Crystal record: HfGeN2 (P4/mmm)

HfGeN2 was built from HfTiN2 (P4/mmm; itself made from TiN by substitution) by replacing Ti by Ge.

PBEsol: plane-wave DFT (VASP), gave the structure
PET-MAD-S 1.6: machine-learned potential, relaxed for itself
LAK: meta-GGA DFT (VASP), relaxed for itself

Computing times, on virtual CPUs of a shared server
Method | k-points | One run
PBEsol (VASP) | 11×11×8 | 61 s on 1 CPU
LAK (VASP) | 11×11×8 | 3.6 min on 1 CPU
PET-MAD-S 1.6 | n/a | under 1 s on 1 CPU
One run is the wall time to compute the 4-atom cell from scratch, at fixed geometry with those k-points, plus any analysis of its bands, orbitals and charges, which differs between methods.

A machine-learned potential finds that this structure, once disturbed, distorts and gains at least 163 meV per atom. The density of states is a broadened average over interpolated bands, and can be 20% or more from the value at the Fermi level itself.

Property | Method and value
Formation energy (eV/atom) | PBEsol gives −0.697, PET-MAD-S 1.6 gives −0.637, LAK gives −0.450
Volume per atom (Å³) | PBEsol gives 11.54, PET-MAD-S 1.6 gives 11.62, LAK gives 12.03
Bulk modulus (GPa) | PBEsol gives 205, PET-MAD-S 1.6 gives 216
Density of states at E_F (states/eV per atom) | PBEsol gives 0.36, LAK gives 0.31
Shear modulus (GPa) | PBEsol gives 85, PET-MAD-S 1.6 gives 111
Debye temperature from elasticity (K) | PBEsol gives 429, PET-MAD-S 1.6 gives 489

It has no band gap in PBEsol, and the states at the Fermi level are mainly Hf d, N p and Ge s.

At 0 K, PBEsol finds it unstable, with imaginary vibration at the zone centre (down to 133i cm⁻¹).

data_HfGeN2
_symmetry_space_group_name_H-M 'P4/mmm'
_symmetry_Int_Tables_number 123
_cell_length_a 3.182
_cell_length_b 3.182
_cell_length_c 4.557
_cell_angle_alpha 90
_cell_angle_beta 90
_cell_angle_gamma 90
loop_
_atom_site_label
_atom_site_fract_x
_atom_site_fract_y
_atom_site_fract_z
N1 0 0 0.5
N2 0.5 0.5 0
Ge1 0 0 0
Hf1 0.5 0.5 0.5